Relaxed structures: Rb4K8Tl4SeCl15

A second Se atom was put on Cl sites at different distances from the first, in Se-doped RbK2TlCl4. All runs used one cell of 32 atoms, in which the atoms and the lattice relaxed.

Rb4K8Tl4SeCl15 (Cm), spin-polarized, relaxed in HSE06:
{"group": "Cm", "cell": {"a": 15.88, "b": 18.227, "c": 9.181, "beta": 125.1}, "sites": [["Cl", "2a", 0.2452, 0, 0.7401], ["Cl", "2a", 0.2459, 0.5, 0.7456], ["Cl", "2a", 0.2542, 0, 0.2604], ["Cl", "4b", 0.0029, 0.3752, 0.2628], ["Cl", "4b", 0.0039, 0.1259, 0.2604], ["Cl", "4b", 0.2459, 0.2482, 0.7404], ["Cl", "4b", 0.2542, 0.2518, 0.263], ["Cl", "4b", 0.4968, 0.3752, 0.7399], ["Cl", "4b", 0.4974, 0.1254, 0.7375], ["K", "2a", 0.0078, 0, 0.5065], ["K", "2a", 0.499, 0, 0.5001], ["K", "4b", 0.2497, 0.3733, 0.5081], ["K", "4b", 0.2502, 0.1252, 0.4991], ["K", "4b", 0.4998, 0.2508, 0.5001], ["Rb", "2a", 0.0008, 0, 0.0025], ["Rb", "2a", 0.4917, 0, 0.9915], ["Rb", "4b", 0.0003, 0.2509, 0.0006], ["Se", "2a", 0.2543, 0.5, 0.2236], ["Tl", "4b", 0.2497, 0.1268, 0.0024], ["Tl", "4b", 0.2497, 0.3785, 0.0004]]}

Rb4K8Tl4SeCl15 (Cm), spin-polarized, relaxed in PBEsol:
{"group": "Cm", "cell": {"a": 15.534, "b": 17.897, "c": 8.97, "beta": 125.05}, "sites": [["Cl", "2a", 0.2448, 0, 0.7404], ["Cl", "2a", 0.246, 0.5, 0.7514], ["Cl", "2a", 0.2543, 0, 0.2593], ["Cl", "4b", 0.0019, 0.3753, 0.2621], ["Cl", "4b", 0.0019, 0.1261, 0.2589], ["Cl", "4b", 0.2459, 0.2494, 0.7414], ["Cl", "4b", 0.2543, 0.2512, 0.2607], ["Cl", "4b", 0.4979, 0.3753, 0.7409], ["Cl", "4b", 0.4997, 0.1255, 0.74], ["K", "2a", 0.0063, 0, 0.5052], ["K", "2a", 0.4995, 0, 0.5013], ["K", "4b", 0.0001, 0.2494, 0.5007], ["K", "4b", 0.2498, 0.375, 0.5045], ["K", "4b", 0.2502, 0.1254, 0.4994], ["Rb", "2a", 0.0006, 0, 0.0028], ["Rb", "2a", 0.4923, 0, 0.9925], ["Rb", "4b", 0, 0.2507, 0.0005], ["Se", "2a", 0.2537, 0.5, 0.2162], ["Tl", "4b", 0.2497, 0.1264, 0.0017], ["Tl", "4b", 0.25, 0.3782, 0.0049]]}

Rb4K8Tl4SeCl15 (Cm), spin-polarized, relaxed in r2SCAN:
{"group": "Cm", "cell": {"a": 15.707, "b": 18.056, "c": 9.095, "beta": 124.98}, "sites": [["Cl", "2a", 0.2446, 0, 0.7389], ["Cl", "2a", 0.2455, 0.5, 0.7464], ["Cl", "2a", 0.2547, 0, 0.2608], ["Cl", "4b", 0.0027, 0.3752, 0.2638], ["Cl", "4b", 0.0037, 0.126, 0.2615], ["Cl", "4b", 0.2455, 0.2487, 0.739], ["Cl", "4b", 0.2546, 0.2514, 0.2633], ["Cl", "4b", 0.4967, 0.3753, 0.7391], ["Cl", "4b", 0.498, 0.1254, 0.7381], ["K", "2a", 0.0073, 0, 0.5063], ["K", "2a", 0.4995, 0, 0.5013], ["K", "4b", 0, 0.2493, 0.5007], ["K", "4b", 0.2496, 0.3744, 0.5057], ["K", "4b", 0.2504, 0.1252, 0.4993], ["Rb", "2a", 0.0005, 0, 0.0028], ["Rb", "2a", 0.4915, 0, 0.9921], ["Rb", "4b", 0.0002, 0.2507, 0.0007], ["Se", "2a", 0.2543, 0.5, 0.2203], ["Tl", "4b", 0.2496, 0.1266, 0.002], ["Tl", "4b", 0.25, 0.3778, 0.0025]]}

Rb2K4Tl2SeCl7 (C2/m), close pair, relaxed in HSE06:
{"group": "C2/m", "cell": {"a": 15.887, "b": 18.285, "c": 9.161, "beta": 125.12}, "sites": [["Cl", "4i", 0.0057, 0, 0.2639], ["Cl", "8j", 0.0042, 0.247, 0.2616], ["Cl", "8j", 0.2447, 0.3752, 0.7359], ["Cl", "8j", 0.2484, 0.3749, 0.2558], ["K", "4f", 0.25, 0.25, 0.5], ["K", "4h", 0, 0.1245, 0.5], ["K", "4h", 0, 0.3681, 0.5], ["K", "4i", 0.2424, 0, 0.4936], ["Rb", "4e", 0.25, 0.25, 0], ["Rb", "4i", 0.24, 0, 0.9911], ["Se", "4i", 0.0026, 0.5, 0.2132], ["Tl", "4g", 0, 0.1297, 0], ["Tl", "4g", 0, 0.3942, 0]]}

Rb2K4Tl2SeCl7 (started in C2/m), close pair, relaxed in PBEsol:
{"group": "Cm", "cell": {"a": 15.571, "b": 17.896, "c": 8.969, "beta": 125.11}, "sites": [["Cl", "2a", 0.2441, 0, 0.7366], ["Cl", "2a", 0.2559, 0, 0.2635], ["Cl", "4b", 0.0028, 0.3745, 0.7451], ["Cl", "4b", 0.0029, 0.3749, 0.262], ["Cl", "4b", 0.2458, 0.2491, 0.7424], ["Cl", "4b", 0.2542, 0.2491, 0.2576], ["Cl", "4b", 0.4971, 0.3749, 0.738], ["Cl", "4b", 0.4972, 0.3745, 0.2548], ["K", "2a", 0.0066, 0, 0.5057], ["K", "2a", 0.4934, 0, 0.4942], ["K", "4b", 0, 0.25, 0.5], ["K", "4b", 0.25, 0.1257, 0.5], ["K", "4b", 0.25, 0.3717, 0.5], ["Rb", "2a", 0.0093, 0, 0.0082], ["Rb", "2a", 0.4907, 0, 0.9918], ["Rb", "4b", 0, 0.25, 0], ["Se", "2a", 0.2473, 0.5, 0.7839], ["Se", "2a", 0.2527, 0.5, 0.2161], ["Tl", "4b", 0.25, 0.3905, 0], ["Tl", "4b", 0.25, 0.1284, 0]]}

Rb2K4Tl2SeCl7 (C2/m), close pair, relaxed in r2SCAN:
{"group": "C2/m", "cell": {"a": 15.729, "b": 18.069, "c": 9.072, "beta": 124.99}, "sites": [["Cl", "4i", 0.0067, 0, 0.7655], ["Cl", "8j", 0.0047, 0.2489, 0.7601], ["Cl", "8j", 0.2458, 0.3751, 0.236], ["Cl", "8j", 0.249, 0.3746, 0.7572], ["K", "4e", 0.25, 0.25, 0], ["K", "4g", 0, 0.1256, 0], ["K", "4g", 0, 0.3715, 0], ["K", "4i", 0.2434, 0, 0.9946], ["Rb", "4f", 0.25, 0.25, 0.5], ["Rb", "4i", 0.2396, 0, 0.4908], ["Se", "4i", 0.0023, 0.5, 0.7153], ["Tl", "4h", 0, 0.1286, 0.5], ["Tl", "4h", 0, 0.3913, 0.5]]}

Rb2K4Tl2SeCl7 (P1), middle pair, relaxed in HSE06:
32
Lattice="5.4897 -0.0079 7.3921 -7.9539 9.1008 -0.2029 -8.2769 -9.3813 0.0432" pbc="T T T"
Tl -3.937 2.313 -0.065
Rb -8.144 -4.67 0.026
Tl -12.261 -2.411 0.004
Rb -8.095 4.498 -0.049
Rb -0.016 0.084 0.124
Cl -10.598 -0.31 1.728
Cl -2.868 0.033 1.793
Cl -6.635 2.195 1.767
Cl -10.805 4.085 1.777
Cl -2.66 4.476 1.764
Cl -6.778 -6.959 1.931
Cl -6.74 -2.392 1.878
Se -6.92 7.203 2.57
K -1.988 -2.56 3.505
K -13.048 -0.019 3.533
K -1.241 2.203 3.547
K -9.408 -2.577 3.612
K -5.432 -0.076 3.615
K -9.301 2.015 3.565
K -5.528 -4.739 3.704
K -5.259 4.484 3.662
Se 0.293 -0.669 4.703
Cl -7.97 4.232 5.33
Cl -3.714 6.821 5.347
Cl -8.075 -0.302 5.385
Cl -3.868 2.17 5.359
Cl 0.095 4.548 5.423
Cl -4.034 -6.929 5.57
Cl -4.312 -2.422 5.553
Tl 1.388 -2.374 6.987
Rb -2.508 -0.167 7.218
Tl -6.658 2.092 7.215

Rb2K4Tl2SeCl7 (P1), middle pair, relaxed in PBEsol:
32
Lattice="5.3868 -0.0106 7.2143 -7.7764 8.8938 -0.2225 -8.1263 -9.1978 0.0491" pbc="T T T"
Rb -7.988 -4.568 0.035
Rb -7.915 4.432 -0.034
Tl -12.095 -2.396 0.055
Rb -0.03 0.095 0.104
Cl -10.371 -0.323 1.622
Cl -2.812 -0.008 1.747
Cl -6.469 2.137 1.707
Cl -10.6 3.961 1.695
Cl -2.622 4.348 1.668
Cl -6.557 -2.344 1.823
Cl -6.641 -6.831 1.884
Se -6.741 7.028 2.442
K -12.765 -0.031 3.411
K -1.213 2.148 3.449
K -9.221 -2.557 3.486
K -1.944 -2.545 3.461
K -9.097 1.94 3.451
K -5.421 -4.643 3.636
K -5.31 -0.082 3.557
K -5.134 4.375 3.56
Se 0.303 -0.647 4.613
Cl -7.92 -0.341 5.242
Cl -3.781 2.127 5.244
Cl -7.803 4.156 5.163
Cl -3.64 6.674 5.173
Cl 0.105 4.447 5.296
Cl -3.957 -6.777 5.441
Cl -4.259 -2.379 5.463
Tl 1.385 -2.353 6.889
Rb -2.393 -0.177 7.008
Tl -6.508 1.998 7.002
Tl 1.508 2.195 7.088

Rb2K4Tl2SeCl7 (P1), middle pair, relaxed in r2SCAN:
32
Lattice="5.4393 -0.0106 7.2997 -7.8511 8.9655 -0.226 -8.2216 -9.2867 0.0616" pbc="T T T"
Rb -7.986 4.486 -0.021
Rb -8.083 -4.612 0.052
Tl -12.229 -2.436 0.052
Rb -0.032 0.103 0.106
Cl -10.475 -0.335 1.655
Cl -10.712 3.983 1.722
Cl -2.649 4.376 1.697
Cl -2.844 -0.023 1.788
Cl -6.541 2.159 1.754
Cl -6.718 -6.896 1.927
Cl -6.623 -2.371 1.863
Se -6.828 7.093 2.496
K -9.321 -2.599 3.52
K -1.965 -2.59 3.534
K -12.902 -0.05 3.459
K -9.203 1.938 3.492
K -1.227 2.163 3.487
K -5.367 -0.084 3.614
K -5.19 4.41 3.611
K -5.48 -4.688 3.687
Se 0.299 -0.648 4.676
Cl -7.917 4.181 5.207
Cl -3.653 6.737 5.216
Cl -8.021 -0.36 5.29
Cl -3.811 2.152 5.306
Cl 0.104 4.475 5.336
Cl -4.006 -6.841 5.505
Cl -4.31 -2.402 5.533
Tl 1.401 -2.389 6.963
Rb -2.41 -0.176 7.099
Tl -6.58 1.999 7.086
Tl 1.512 2.188 7.165

Rb2K4Tl2SeCl7 (P1), far pair, relaxed in HSE06:
32
Lattice="5.2872 0.0479 7.4943 -7.9591 9.1392 0.0832 -7.9564 -9.1366 -0.0357" pbc="T T T"
Rb -7.945 -4.557 -0.002
Tl -11.936 -2.282 0.021
Tl -3.98 -2.283 -0.001
Rb -8.027 -0.014 0.082
Tl -3.934 2.195 0.091
Se -3.03 -4.083 1.404
Cl -6.686 -6.874 1.997
Cl -10.613 -4.474 1.975
Cl -6.65 -2.258 1.974
Cl -10.619 0.062 2.001
Cl -2.616 0.066 2.045
Cl -6.657 2.311 2.017
Cl -6.61 6.87 2.017
K -1.335 -2.26 3.745
K -1.397 2.429 3.715
K -5.405 -4.518 3.766
K -9.292 -2.259 3.768
K -13.18 0 3.77
K -5.316 0.007 3.767
K -5.313 4.613 3.806
K -9.232 2.19 3.856
Cl -3.94 -6.783 5.456
Cl -7.966 -4.58 5.534
Cl -8.014 4.552 5.526
Cl -4.02 -2.25 5.555
Cl -7.972 -0.043 5.561
Cl -3.972 2.309 5.555
Cl -3.977 6.878 5.596
Se 0.36 -0.436 6.085
Rb 5.275 0.037 7.49
Tl -6.696 2.425 7.481
Rb -2.602 4.634 7.489

Rb2K4Tl2SeCl7 (P1), far pair, relaxed in PBEsol:
32
Lattice="5.185 0.0406 7.3502 -7.8026 8.9573 0.072 -7.791 -8.947 -0.0354" pbc="T T T"
Rb -7.782 -4.463 0.001
Tl -11.694 -2.23 0.014
Tl -3.897 -2.235 -0.003
Rb -7.868 -0.003 0.072
Tl -3.855 2.183 0.073
Se -2.949 -4.054 1.404
Cl -6.534 -6.733 1.946
Cl -6.476 -2.209 1.907
Cl -10.412 0.061 1.947
Cl -2.592 0.029 1.959
Cl -6.502 2.267 1.965
Cl -2.602 4.566 1.972
Cl -6.466 6.733 1.961
K -1.364 2.34 3.649
K -5.284 -4.431 3.694
K -9.101 -2.21 3.689
K -1.304 -2.216 3.671
K -12.918 0.011 3.684
K -5.209 0.01 3.687
K -5.202 4.518 3.727
K -9.048 2.187 3.764
Cl -3.866 -6.645 5.36
Cl -7.79 -4.483 5.43
Cl -7.81 -0.039 5.441
Cl -3.909 2.26 5.448
Cl -3.946 -2.205 5.453
Cl -7.82 4.496 5.454
Cl -3.934 6.737 5.507
Se 0.34 -0.376 5.938
Tl -6.557 2.345 7.34
Rb -2.543 4.53 7.342
Rb -2.629 8.99 7.412

Rb2K4Tl2SeCl7 (P1), far pair, relaxed in r2SCAN:
32
Lattice="5.2275 0.0517 7.4339 -7.8802 9.0462 0.0955 -7.868 -9.0355 -0.0397" pbc="T T T"
Rb -7.855 -4.509 0.007
Tl -11.81 -2.252 0.025
Tl -3.936 -2.258 -0.003
Rb -7.952 -0.005 0.086
Tl -3.884 2.215 0.094
Se -2.983 -4.072 1.411
Cl -6.608 -6.801 1.985
Cl -6.563 -2.226 1.955
Cl -2.611 0.044 2.01
Cl -10.518 0.061 1.997
Cl -6.574 2.295 2.008
Cl -2.622 4.603 2.025
Cl -6.539 6.804 2.016
K -5.342 -4.466 3.734
K -9.196 -2.226 3.742
K -1.322 -2.232 3.714
K -5.267 0.016 3.736
K -1.367 2.352 3.725
K -13.05 0.013 3.75
K -9.157 2.231 3.799
K -5.256 4.567 3.788
Cl -3.903 -6.697 5.402
Cl -7.874 -4.513 5.486
Cl -3.985 -2.221 5.508
Cl -7.901 -0.02 5.498
Cl -3.949 2.288 5.515
Cl -7.912 4.539 5.514
Cl -3.961 6.81 5.569
Se 0.34 -0.392 6.018
Rb 5.212 0.045 7.421
Tl -6.64 2.368 7.43
Rb -2.572 4.588 7.437
